Trigonal Ba2TiNbSe6 from first principles

This crystal was modelled from Ba2TiNbS6 (P-3m1; itself made from BaTiS3 by substitution) by replacing S by Se.

The geometry is from PBEsol (VASP, 520 eV cutoff) under symmetry constraints. Values from the machine-learned potential SevenNet-0 follow a separate relaxation.

Computing times, on virtual CPUs of a shared server
Method | k-points | One run
PBEsol (VASP) | 6×6×6 | 3.7 min on 2 CPUs
SevenNet-0 | n/a | under 1 s on 1 CPU
One run is the wall time to compute the 10-atom cell from scratch, at fixed geometry with those k-points, plus any analysis of its bands, orbitals and charges, which differs between methods.

The density of states is a broadened average over interpolated bands, and can be 20% or more from the value at the Fermi level itself. In a related crystal, the density of states at E_F still moved on a denser k-mesh.

The crystal is trigonal (P-3m1). Its primitive cell in JSON:
{"lattice_angstrom": [[7.0385, 0.0, 0.0], [-3.5193, 6.0955, 0.0], [0.0, 0.0, 5.8829]], "species": ["Se", "Se", "Se", "Se", "Se", "Se", "Ti", "Nb", "Ba", "Ba"], "fractional": [[0.8269, 0.1731, 0.7536], [0.6538, 0.8269, 0.2464], [0.1731, 0.3462, 0.2464], [0.8269, 0.6538, 0.7536], [0.1731, 0.8269, 0.2464], [0.3462, 0.1731, 0.7536], [0.0, 0.0, 0.0], [0.0, 0.0, 0.5], [0.3333, 0.6667, 0.7469], [0.6667, 0.3333, 0.2531]]}

Formation energy (eV/atom): PBEsol gives −1.429, SevenNet-0 gives −1.424
Volume per atom (Å³): PBEsol gives 25.24, SevenNet-0 gives 26.76
Density of states at E_F (states/eV per atom): PBEsol gives 0.14

It has no band gap in PBEsol, and the states at the Fermi level are mainly Se p, Nb d and Ti d.

At 0 K, SevenNet-0 finds almost no stiffness against one strain.